Relaxed structures: TeCl3

Hydrostatic pressure was applied to TeCl3. The atoms and the lattice relaxed at each pressure.

TeCl3 (Cm), relaxed in r2SCAN+rVV10 (VASP):
{"group": "Cm", "cell": {"a": 6.414, "b": 11.418, "c": 6.746, "beta": 108.87}, "sites": [["Cl", "2a", 0.1564, 0, 0.7324], ["Cl", "2a", 0.3299, 0, 0.2781], ["Cl", "4b", 0.1634, 0.3405, 0.7234], ["Cl", "4b", 0.3366, 0.3411, 0.2649], ["Te", "4b", 0.0014, 0.1216, 0.9989]]}

TeCl3 (Cm), relaxed in LDA (CP2K):
{"group": "Cm", "cell": {"a": 6.295, "b": 11.148, "c": 6.489, "beta": 108.71}, "sites": [["Cl", "2a", 0.1644, 0, 0.7245], ["Cl", "2a", 0.3391, 0, 0.2858], ["Cl", "4b", 0.156, 0.3333, 0.7116], ["Cl", "4b", 0.3309, 0.3357, 0.2767], ["Te", "4b", 0.006, 0.1255, 0.9991]]}

TeCl3 (Cm), at 2 GPa, relaxed in HSE06+D3 (VASP):
{"group": "Cm", "cell": {"a": 6.193, "b": 11.25, "c": 6.587, "beta": 108.85}, "sites": [["Cl", "2a", 0.1623, 0, 0.7294], ["Cl", "2a", 0.3393, 0, 0.2807], ["Cl", "4b", 0.157, 0.3399, 0.7214], ["Cl", "4b", 0.3328, 0.3416, 0.267], ["Te", "4b", 0.004, 0.1218, 0.999]]}

TeCl3 (Cm), at 2 GPa, relaxed in rVV10 (our DFT code):
{"group": "Cm", "cell": {"a": 6.185, "b": 11.164, "c": 6.506, "beta": 108.55}, "sites": [["Cl", "2a", 0.1702, 0, 0.7209], ["Cl", "2a", 0.3525, 0, 0.2826], ["Cl", "4b", 0.1463, 0.3363, 0.7116], ["Cl", "4b", 0.3303, 0.3379, 0.2805], ["Te", "4b", 0.0066, 0.126, 0.9987]]}

TeCl3 (Cm), at 2 GPa, relaxed in r2SCAN+D3(BJ) (our DFT code):
{"group": "Cm", "cell": {"a": 6.177, "b": 11.104, "c": 6.531, "beta": 108.61}, "sites": [["Cl", "2a", 0.1655, 0, 0.7255], ["Cl", "2a", 0.3436, 0, 0.2817], ["Cl", "4b", 0.1528, 0.3389, 0.7157], ["Cl", "4b", 0.333, 0.3403, 0.2746], ["Te", "4b", 0.0042, 0.1242, 0.9987]]}

TeCl3 (Cm), at 2 GPa, relaxed in r2SCAN+rVV10 (VASP):
{"group": "Cm", "cell": {"a": 6.16, "b": 11.037, "c": 6.507, "beta": 108.49}, "sites": [["Cl", "2a", 0.1655, 0, 0.7241], ["Cl", "2a", 0.3447, 0, 0.2809], ["Cl", "4b", 0.1517, 0.3392, 0.7152], ["Cl", "4b", 0.3331, 0.3401, 0.2763], ["Te", "4b", 0.0047, 0.125, 0.9985]]}

TeCl3 (Cm), at 4 GPa, relaxed in HSE06+D3 (VASP):
{"group": "Cm", "cell": {"a": 6.032, "b": 10.933, "c": 6.417, "beta": 108.59}, "sites": [["Cl", "2a", 0.1672, 0, 0.7231], ["Cl", "2a", 0.349, 0, 0.2821], ["Cl", "4b", 0.1489, 0.3388, 0.7157], ["Cl", "4b", 0.3313, 0.3404, 0.2755], ["Te", "4b", 0.0064, 0.1247, 0.9987]]}

TeCl3 (Cm), at 4 GPa, relaxed in rVV10 (our DFT code):
{"group": "Cm", "cell": {"a": 6.079, "b": 10.888, "c": 6.379, "beta": 108.2}, "sites": [["Cl", "2a", 0.1728, 0, 0.7153], ["Cl", "2a", 0.3595, 0, 0.2809], ["Cl", "4b", 0.1405, 0.3374, 0.7086], ["Cl", "4b", 0.3296, 0.3378, 0.2874], ["Te", "4b", 0.0084, 0.1284, 0.9985]]}

TeCl3 (Cm), at 4 GPa, relaxed in r2SCAN+D3(BJ) (our DFT code):
{"group": "Cm", "cell": {"a": 6.047, "b": 10.823, "c": 6.396, "beta": 108.36}, "sites": [["Cl", "2a", 0.1696, 0, 0.7206], ["Cl", "2a", 0.3513, 0, 0.2819], ["Cl", "4b", 0.1463, 0.3388, 0.7112], ["Cl", "4b", 0.3318, 0.3397, 0.2816], ["Te", "4b", 0.006, 0.1268, 0.9984]]}

TeCl3 (Cm), at 4 GPa, relaxed in r2SCAN+rVV10 (VASP):
{"group": "Cm", "cell": {"a": 6.041, "b": 10.767, "c": 6.383, "beta": 108.32}, "sites": [["Cl", "2a", 0.1705, 0, 0.7206], ["Cl", "2a", 0.3511, 0, 0.2819], ["Cl", "4b", 0.146, 0.3388, 0.7104], ["Cl", "4b", 0.3315, 0.3399, 0.2825], ["Te", "4b", 0.0063, 0.1275, 0.9984]]}

TeCl3 (Cm), at 6 GPa, relaxed in HSE06+D3 (VASP):
{"group": "Cm", "cell": {"a": 5.937, "b": 10.692, "c": 6.308, "beta": 108.36}, "sites": [["Cl", "2a", 0.1702, 0, 0.7191], ["Cl", "2a", 0.3544, 0, 0.2821], ["Cl", "4b", 0.1442, 0.3388, 0.712], ["Cl", "4b", 0.3304, 0.3399, 0.2814], ["Te", "4b", 0.0077, 0.1269, 0.9985]]}

TeCl3 (Cm), at 6 GPa, relaxed in rVV10 (our DFT code):
{"group": "Cm", "cell": {"a": 6.012, "b": 10.66, "c": 6.285, "beta": 107.86}, "sites": [["Cl", "2a", 0.174, 0, 0.7109], ["Cl", "2a", 0.364, 0, 0.2784], ["Cl", "4b", 0.1368, 0.3387, 0.7068], ["Cl", "4b", 0.3294, 0.3375, 0.2927], ["Te", "4b", 0.0093, 0.1304, 0.9984]]}

TeCl3 (Cm), at 6 GPa, relaxed in r2SCAN+D3(BJ) (our DFT code):
{"group": "Cm", "cell": {"a": 5.965, "b": 10.597, "c": 6.302, "beta": 108.13}, "sites": [["Cl", "2a", 0.1721, 0, 0.7172], ["Cl", "2a", 0.3559, 0, 0.2811], ["Cl", "4b", 0.1423, 0.3391, 0.7083], ["Cl", "4b", 0.3313, 0.3394, 0.2868], ["Te", "4b", 0.007, 0.1289, 0.9983]]}

TeCl3 (Cm), at 6 GPa, relaxed in r2SCAN+rVV10 (VASP):
{"group": "Cm", "cell": {"a": 5.961, "b": 10.551, "c": 6.294, "beta": 108.09}, "sites": [["Cl", "2a", 0.1725, 0, 0.7172], ["Cl", "2a", 0.356, 0, 0.2808], ["Cl", "4b", 0.1419, 0.3392, 0.7077], ["Cl", "4b", 0.3312, 0.3395, 0.2876], ["Te", "4b", 0.0072, 0.1295, 0.9983]]}

TeCl3 (Cm), at 6 GPa, relaxed in LDA (CP2K):
{"group": "Cm", "cell": {"a": 5.926, "b": 10.373, "c": 6.132, "beta": 107.76}, "sites": [["Cl", "2a", 0.1762, 0, 0.7077], ["Cl", "2a", 0.3661, 0, 0.2815], ["Cl", "4b", 0.1349, 0.3385, 0.7022], ["Cl", "4b", 0.3267, 0.3373, 0.297], ["Te", "4b", 0.0118, 0.1324, 0.9986]]}
